Relaxed structures: Na3Li3Cl4I2

One point defect at a time was put into Na3Li3Cl4I2: Na vacancy (next to 3 Cl and 3 I); Cl vacancy (site 1 of 2); Cl vacancy (site 2 of 2). The perfect cell has 24 atoms. Its lattice was held, and the atoms relaxed.

A neutral Na vacancy (next to 3 Cl and 3 I) in Na3Li3Cl4I2 (P2/m), 24-atom cell, spin-polarized, relaxed in PBEsol (GPAW):
23
Lattice="-7.9916 0 0 -3.9958 0.0468 6.9312 3.9958 9.6915 0" pbc="T T T"
I -7.921 0.07 0.025
I -4.067 0.07 0.025
Na -4.084 4.73 0.026
Na 0.088 4.73 0.026
Na -1.998 2.05 1.189
Cl -5.994 6.381 1.33
Cl -1.998 6.376 1.32
Li -3.963 7.662 2.391
Li -0.033 7.662 2.391
Cl -3.941 3.479 2.498
Cl -0.055 3.479 2.498
I -5.994 0.107 3.372
Li -5.994 4.711 3.364
Li -1.998 4.797 3.476
I -5.994 9.679 3.452
Li -8.04 2.102 4.535
Li -3.947 2.102 4.535
Cl -3.972 6.338 4.512
Cl -0.024 6.338 4.512
Cl -1.998 3.369 5.517
Cl -5.994 3.381 5.609
Na -5.994 7.674 5.782
Na -1.998 7.813 5.767

A neutral Cl vacancy (site 1 of 2) in Na3Li3Cl4I2 (P2/m), 24-atom cell, spin-polarized, relaxed in PBEsol (GPAW):
23
Lattice="-7.9916 0 0 -3.9958 0.0468 6.9312 3.9958 9.6915 0" pbc="T T T"
Na -4.04 4.879 0.005
Na 0.044 4.879 0.005
Na -5.994 1.981 1.149
Na -1.998 1.969 1.157
Cl -1.998 6.394 1.331
Li -3.852 7.922 2.391
Li -0.144 7.922 2.391
Cl -7.985 3.416 2.46
Cl -4.003 3.416 2.46
Li -1.998 4.873 3.446
I -5.994 9.645 3.418
I -5.994 0.076 3.519
Li -5.994 4.783 3.589
Cl -4.022 6.311 4.388
Cl 0.026 6.311 4.388
Li -8.058 1.892 4.57
Li -3.929 1.892 4.57
Cl -1.998 3.32 5.546
Cl -5.994 3.395 5.654
Na -5.994 7.741 5.754
Na -1.998 7.713 5.807
I -7.982 9.726 6.929
I -4.005 9.726 6.929

A neutral Cl vacancy (site 2 of 2) in Na3Li3Cl4I2 (P2/m), 24-atom cell, spin-polarized, relaxed in PBEsol (GPAW):
23
Lattice="-7.9916 0 0 -3.9958 0.0468 6.9312 3.9958 9.6915 0" pbc="T T T"
Na 0 4.799 0.032
I -3.996 0.014 0.054
Na -6.065 2.025 1.181
Na -1.927 2.025 1.181
Cl -5.973 6.367 1.317
Cl -2.018 6.367 1.317
Li -3.996 7.879 2.308
Li 0 7.822 2.377
Cl -3.996 3.437 2.458
I -9.976 0.023 3.463
I -6.007 0.023 3.463
Li -5.869 4.924 3.489
Li -2.122 4.924 3.489
Cl 0 6.262 4.413
Li -3.996 1.897 4.549
Cl -3.996 6.32 4.492
Li -7.992 1.791 4.722
Cl -6.031 3.356 5.526
Cl -1.961 3.356 5.526
Na -5.995 7.767 5.774
Na -1.996 7.767 5.774
Na -7.992 4.869 6.901
I 0 9.729 6.907
